Relaxed structures: Pt2SSe2Te

In Pt2SSe2Te, one Te atom in 4 was replaced by Sb or Bi. All runs used one cell of 24 atoms, in which the atoms and the lattice relaxed.

Pt2SSe2Te (Pm), relaxed in optB88-vdW (CP2K) (doubtful: it relaxed to a cell whose proportions differ from the given one's by over 8%):
{"group": "Pm", "cell": {"a": 5.511, "b": 3.811, "c": 6.588, "beta": 90.9}, "sites": [["Pt", "1a", 0.0048, 0, 0.0092], ["Pt", "1b", 0.9963, 0.5, 0.4913], ["S", "1a", 0.7891, 0, 0.3262], ["Se", "1a", 0.2245, 0, 0.6686], ["Se", "1b", 0.2607, 0.5, 0.1707], ["Te", "1b", 0.7247, 0.5, 0.834]]}

Sb substituting for Te in Pt2SSe2Te (Pm), 1 in 4, relaxed in PBE+D3(BJ) (VASP):
24
Lattice="-4.8795 0 -6.5328 4.9374 0 -6.5869 -4.9085 -7.5794 0.027" pbc="T T T"
Pt 0.068 0 -13.049
Se -3.5 -5.685 -12.001
S -1.076 -3.795 -10.975
S -1.078 -0.004 -10.959
Pt -4.89 -5.685 -9.869
Pt 0.016 -1.902 -9.896
Se -3.673 -7.575 -8.724
Se -3.673 -3.794 -8.724
Te -6.31 -5.685 -7.614
Sb -1.431 -5.685 -7.603
Te -1.398 -1.9 -7.624
Pt -4.848 -3.79 -6.48
Pt 0.039 -3.789 -6.489
Pt 0.061 0.001 -6.507
Se -3.443 -5.685 -5.511
Se -3.469 -1.928 -5.407
Se 1.439 -1.861 -5.434
S -6.013 -7.574 -4.388
S -1.106 -3.786 -4.399
Pt -4.945 -5.685 -3.32
Pt -0.013 -1.888 -3.336
Se -3.755 -7.55 -2.15
Se -3.755 -3.819 -2.15
Te -1.427 -1.89 -1.064

Sb substituting for Te in Pt2SSe2Te (Pm), 1 in 4, relaxed in optB88-vdW (CP2K) (doubtful: it relaxed to a cell whose proportions differ from the given one's by over 8%):
24
Lattice="-5.3329 0 -6.594 5.3841 0 -6.6395 -5.3585 -7.646 0.0228" pbc="T T T"
Pt -5.309 -7.643 -13.136
Se -3.926 -5.734 -12.114
S -1.103 -3.831 -11.077
S -1.112 -0.005 -11.049
Pt -5.333 -5.734 -9.96
Pt 0.017 -1.921 -9.983
Se -4.084 -3.817 -8.809
Se 1.274 -0.006 -8.832
Te -6.821 -5.734 -7.682
Sb -1.501 -5.734 -7.668
Te -1.472 -1.91 -7.687
Pt -5.287 -7.644 -6.543
Pt -5.287 -3.825 -6.543
Pt 0.024 -3.826 -6.542
Se -3.838 -5.734 -5.574
Se -3.879 -1.953 -5.454
Se 1.48 -1.87 -5.477
S -6.487 -7.638 -4.438
S -1.138 -3.818 -4.433
Pt -5.391 -5.734 -3.353
Pt -0.009 -1.902 -3.366
Se -4.17 -7.614 -2.166
Se -4.17 -3.855 -2.166
Te -1.497 -1.913 -1.07

Bi substituting for Te in Pt2SSe2Te (Pm), 1 in 4, relaxed in PBE+D3(BJ) (VASP):
24
Lattice="-4.928 0 -6.5295 5.017 0 -6.6068 -4.9725 -7.5878 0.0387" pbc="T T T"
Pt 0.128 -0.022 -13.051
Se -3.532 -5.691 -12
S -1.043 -3.803 -10.992
S -1.044 -0.017 -10.982
Pt -4.944 -5.691 -9.873
Pt 0.042 -1.919 -9.91
Se 1.231 -0.009 -8.768
Se -3.741 -3.785 -8.729
Te -6.376 -5.691 -7.613
Bi -1.482 -5.691 -7.628
Te -1.384 -1.911 -7.631
Pt -4.907 -3.793 -6.479
Pt 0.084 -3.771 -6.482
Pt 0.065 -0.001 -6.517
Se -3.504 -5.691 -5.505
Se -3.495 -1.961 -5.393
Se 1.478 -1.833 -5.431
S -6.06 -7.579 -4.385
S -1.089 -3.777 -4.414
Pt -4.972 -5.691 -3.334
Pt -0.002 -1.875 -3.342
Se -3.805 -7.553 -2.129
Se -3.805 -3.829 -2.129
Te -1.428 -1.883 -1.063

Bi substituting for Te in Pt2SSe2Te (Pm), 1 in 4, relaxed in optB88-vdW (CP2K):
24
Lattice="-5.3697 0 -6.5887 5.455 0 -6.6579 -5.4124 -7.6552 0.0346" pbc="T T T"
Pt 0.098 -0.014 -13.159
Se -3.953 -5.741 -12.112
S -1.065 -3.84 -11.093
S -1.078 -0.016 -11.064
Pt -5.369 -5.741 -9.959
Pt 0.048 -1.935 -9.994
Se -4.126 -3.817 -8.808
Se 1.287 -0.011 -8.843
Te -6.866 -5.741 -7.68
Bi -1.575 -5.741 -7.682
Te -1.451 -1.913 -7.696
Pt -5.325 -7.653 -6.54
Pt -5.325 -3.83 -6.54
Pt 0.055 -3.813 -6.536
Se -3.871 -5.741 -5.581
Se 1.514 -1.849 -5.471
Se -3.898 -1.979 -5.437
S -6.52 -7.643 -4.435
S -1.121 -3.812 -4.441
Pt -5.419 -5.741 -3.361
Pt 0.005 -1.893 -3.371
Se -4.218 -7.616 -2.144
Se -4.218 -3.867 -2.144
Te -1.493 -1.915 -1.072
